Relaxed structures: Nb2Fe3Co

In Nb2Fe3Co, one Co atom in 4 was replaced by Mn, Ni or Pt. All runs used one cell of 24 atoms, in which the atoms and the lattice relaxed.

Nb2Fe3Co (R-3m), spin-polarized, relaxed in HSE06:
{"group": "R-3m", "cell": {"a": 5.012, "c": 11.772}, "sites": [["Co", "3a", 0, 0, 0], ["Fe", "9d", 0, 0.5, 0.5], ["Nb", "6c", 0, 0, 0.3756]]}

Mn substituting for Co in Nb2Fe3Co (R-3m), 1 in 4, spin-polarized, relaxed in r2SCAN:
{"group": "R-3m", "cell": {"a": 9.755, "c": 11.915}, "sites": [["Co", "9e", 0, 0.5, 0], ["Fe", "18g", 0, 0.2504, 0.5], ["Fe", "18h", 0.0833, 0.1667, 0.1689], ["Mn", "3a", 0, 0, 0], ["Nb", "6c", 0, 0, 0.3762], ["Nb", "18h", 0.0016, 0.5008, 0.6257]]}

Mn substituting for Co in Nb2Fe3Co (R-3m), 1 in 4, spin-polarized, relaxed in PBEsol:
{"group": "R-3m", "cell": {"a": 9.402, "c": 11.688}, "sites": [["Co", "9e", 0, 0.5, 0], ["Fe", "18g", 0, 0.2495, 0.5], ["Fe", "18h", 0.0837, 0.1674, 0.1649], ["Mn", "3a", 0, 0, 0], ["Nb", "6c", 0, 0, 0.3758], ["Nb", "18h", 0.0027, 0.5014, 0.376]]}

Mn substituting for Co in Nb2Fe3Co (R-3m), 1 in 4, spin-polarized, relaxed in HSE06:
{"group": "R-3m", "cell": {"a": 10.014, "c": 11.998}, "sites": [["Co", "9e", 0, 0.5, 0], ["Fe", "18g", 0, 0.2499, 0.5], ["Fe", "18h", 0.0831, 0.1662, 0.1738], ["Mn", "3a", 0, 0, 0], ["Nb", "6c", 0, 0, 0.3811], ["Nb", "18h", 0.0022, 0.5011, 0.6255]]}

Ni substituting for Co in Nb2Fe3Co (R-3m), 1 in 4, spin-polarized, relaxed in r2SCAN:
{"group": "R-3m", "cell": {"a": 9.751, "c": 11.881}, "sites": [["Co", "9e", 0, 0.5, 0], ["Fe", "18g", 0, 0.2504, 0.5], ["Fe", "18h", 0.083, 0.166, 0.1689], ["Nb", "6c", 0, 0, 0.3758], ["Nb", "18h", 0.0014, 0.5007, 0.6259], ["Ni", "3a", 0, 0, 0]]}

Ni substituting for Co in Nb2Fe3Co (R-3m), 1 in 4, spin-polarized, relaxed in PBEsol:
{"group": "R-3m", "cell": {"a": 9.37, "c": 11.777}, "sites": [["Co", "9e", 0, 0.5, 0], ["Fe", "18g", 0, 0.25, 0.5], ["Fe", "18h", 0.0834, 0.1668, 0.1674], ["Nb", "6c", 0, 0, 0.3767], ["Nb", "18h", 0.0001, 0.5001, 0.3767], ["Ni", "3a", 0, 0, 0]]}

Ni substituting for Co in Nb2Fe3Co (R-3m), 1 in 4, spin-polarized, relaxed in HSE06:
{"group": "R-3m", "cell": {"a": 10.022, "c": 11.805}, "sites": [["Co", "9e", 0, 0.5, 0], ["Fe", "18g", 0, 0.2503, 0.5], ["Fe", "18h", 0.0835, 0.167, 0.1682], ["Nb", "6c", 0, 0, 0.3762], ["Nb", "18h", 0.0017, 0.5009, 0.6249], ["Ni", "3a", 0, 0, 0]]}

Pt substituting for Co in Nb2Fe3Co (R-3m), 1 in 4, spin-polarized, relaxed in r2SCAN:
{"group": "R-3m", "cell": {"a": 9.792, "c": 12.021}, "sites": [["Co", "9e", 0, 0.5, 0], ["Fe", "18g", 0, 0.2504, 0.5], ["Fe", "18h", 0.0841, 0.1681, 0.1737], ["Nb", "6c", 0, 0, 0.3778], ["Nb", "18h", 0.0005, 0.5002, 0.3738], ["Pt", "3a", 0, 0, 0]]}

Pt substituting for Co in Nb2Fe3Co (R-3m), 1 in 4, spin-polarized, relaxed in PBEsol:
{"group": "R-3m", "cell": {"a": 9.406, "c": 11.937}, "sites": [["Co", "9e", 0, 0.5, 0], ["Fe", "18g", 0, 0.25, 0.5], ["Fe", "18h", 0.0845, 0.169, 0.1721], ["Nb", "6c", 0, 0, 0.379], ["Nb", "18h", 0.005, 0.5025, 0.3775], ["Pt", "3a", 0, 0, 0]]}

Pt substituting for Co in Nb2Fe3Co (R-3m), 1 in 4, spin-polarized, relaxed in HSE06:
{"group": "R-3m", "cell": {"a": 10.045, "c": 11.939}, "sites": [["Co", "9e", 0, 0.5, 0], ["Fe", "18g", 0, 0.2503, 0.5], ["Fe", "18h", 0.0845, 0.169, 0.1741], ["Nb", "6c", 0, 0, 0.3774], ["Nb", "18h", 0.0046, 0.5023, 0.6247], ["Pt", "3a", 0, 0, 0]]}
